Relaxed structures: HgS

In HgS, one Hg atom in 16 was replaced by Nb or Ir. All runs used one cell of 32 atoms, in which the atoms and the lattice relaxed.

Nb substituting for Hg in HgS (F-43m), 1 in 16, spin-polarized, relaxed in r2SCAN:
{"group": "I-43m", "cell": {"a": 11.875}, "sites": [["Hg", "6b", 0, 0, 0.5], ["Hg", "24g", 0.0001, 0.2515, 0.2515], ["Nb", "2a", 0, 0, 0], ["S", "8c", 0.1168, 0.1168, 0.8832], ["S", "24g", 0.1253, 0.1253, 0.3746]]}

Nb substituting for Hg in HgS (F-43m), 1 in 16, spin-polarized, relaxed in PBEsol:
{"group": "I-43m", "cell": {"a": 11.764}, "sites": [["Hg", "6b", 0, 0, 0.5], ["Hg", "24g", 0.0002, 0.2512, 0.2512], ["Nb", "2a", 0, 0, 0], ["S", "8c", 0.1161, 0.1161, 0.8839], ["S", "24g", 0.1252, 0.1252, 0.3747]]}

Nb substituting for Hg in HgS (F-43m), 1 in 16, spin-polarized, relaxed in r2SCAN+D3(BJ)-ATM:
{"group": "I-43m", "cell": {"a": 11.825}, "sites": [["Hg", "6b", 0, 0, 0.5], ["Hg", "24g", 0.0005, 0.2516, 0.7484], ["Nb", "2a", 0, 0, 0], ["S", "8c", 0.117, 0.117, 0.883], ["S", "24g", 0.1251, 0.1251, 0.3743]]}

Ir substituting for Hg in HgS (F-43m), 1 in 16, spin-polarized, relaxed in r2SCAN:
{"group": "I-43m", "cell": {"a": 11.799}, "sites": [["Hg", "6b", 0, 0, 0.5], ["Hg", "24g", 0.0044, 0.2486, 0.7514], ["Ir", "2a", 0, 0, 0], ["S", "8c", 0.1121, 0.1121, 0.8879], ["S", "24g", 0.1254, 0.1254, 0.3734]]}

Ir substituting for Hg in HgS (F-43m), 1 in 16, spin-polarized, relaxed in PBEsol:
{"group": "I-43m", "cell": {"a": 11.692}, "sites": [["Hg", "6b", 0, 0, 0.5], ["Hg", "24g", 0.0047, 0.2485, 0.7515], ["Ir", "2a", 0, 0, 0], ["S", "8c", 0.1115, 0.1115, 0.8885], ["S", "24g", 0.1252, 0.1252, 0.373]]}

Ir substituting for Hg in HgS (F-43m), 1 in 16, spin-polarized, relaxed in r2SCAN+D3(BJ)-ATM:
{"group": "I-43m", "cell": {"a": 11.751}, "sites": [["Hg", "6b", 0, 0, 0.5], ["Hg", "24g", 0.005, 0.2487, 0.7513], ["Ir", "2a", 0, 0, 0], ["S", "8c", 0.1124, 0.1124, 0.8876], ["S", "24g", 0.1252, 0.1252, 0.3731]]}
